Trigonal Hf3Zr4TiN8 from first principles

The starting structure is that of ZrN (P-3m1), with 1/8 of the Zr replaced by Ti and 3/8 of the Zr replaced by Hf in one ordered arrangement.

Our DFT code relaxed the cell in r2SCAN, with our DFT code's soft PAW datasets, plane waves to 500 eV, Gaussian smearing of 0.1 eV. A copy was also relaxed with PBEsol (our DFT code), the machine-learned potential PET-OMAD-S and the hybrid HISS (our DFT code).

Computing times, on virtual CPUs of a shared AMD EPYC server
Method | k-points | One run
r2SCAN (our DFT code) | 11×11×2 | 2.1 min on 1 CPU
r2SCAN (VASP) | 11×11×2 | not given
PBEsol (our DFT code) | 11×11×2 | 83 s on 1 CPU
OFR2 (VASP) | 11×11×2 | not given
r2SCAN+SOC (our DFT code) | 11×11×2 | 1.7 min on 4 CPUs
HISS (our DFT code) | 10×10×2 | 85 s on 8 CPUs
HSE06 (our DFT code) | 10×10×2 | 79 s on 8 CPUs
PET-OMAD-S | n/a | under 1 s on 1 CPU
PBEsol+DMFT (w2dynamics) | 12×12×2 | not given
One run is the wall time to compute the 16-atom cell from scratch, at fixed geometry with those k-points, plus any analysis of its bands, orbitals and charges, which differs between methods. DMFT's k-points and times are for primitive cells, which can have fewer atoms, and one run covers its bands and all the iterations of its loop.

HISS tends to make a metal's bands too wide and its moments too large, so a GGA is often nearer to measurement. HISS is a doubly range-separated hybrid on PBE, with exact exchange only at middle range. The density of states is a broadened average over interpolated bands, and can be 20% or more from the value at the Fermi level itself.

The crystal is trigonal (P3m1). Its primitive cell in fractional coordinates:
a, b, c = 3.142, 3.142, 21.686 Å; α, β, γ = 90°, 90°, 120°
N 0 0 0.9966
N 0 0 0.1211
N 0 0 0.2488
N 0 0 0.3767
N 0 0 0.5007
N 0 0 0.6285
N 0 0 0.7557
N 0 0 0.8722
Ti 0.3333 0.6667 0.8132
Zr 0.6667 0.3333 0.1853
Zr 0.3333 0.6667 0.3125
Zr 0.6667 0.3333 0.6924
Zr 0.3333 0.6667 0.5652
Hf 0.3333 0.6667 0.059
Hf 0.6667 0.3333 0.4388
Hf 0.6667 0.3333 0.9333

Property | Method and value
Formation energy (eV/atom) | r2SCAN gives −1.856, PBEsol gives −1.844, PET-OMAD-S gives −1.900
Bulk modulus (GPa) | PBEsol gives 271, PET-OMAD-S gives 239
Density of states within 0.4 eV of E_F (states/eV per atom) | r2SCAN gives 0.27, PBEsol gives 0.27, HISS gives 0.20
Shear modulus (GPa) | PBEsol gives 157, PET-OMAD-S gives 146

At 0 K, PBEsol finds no imaginary vibration at the zone centre.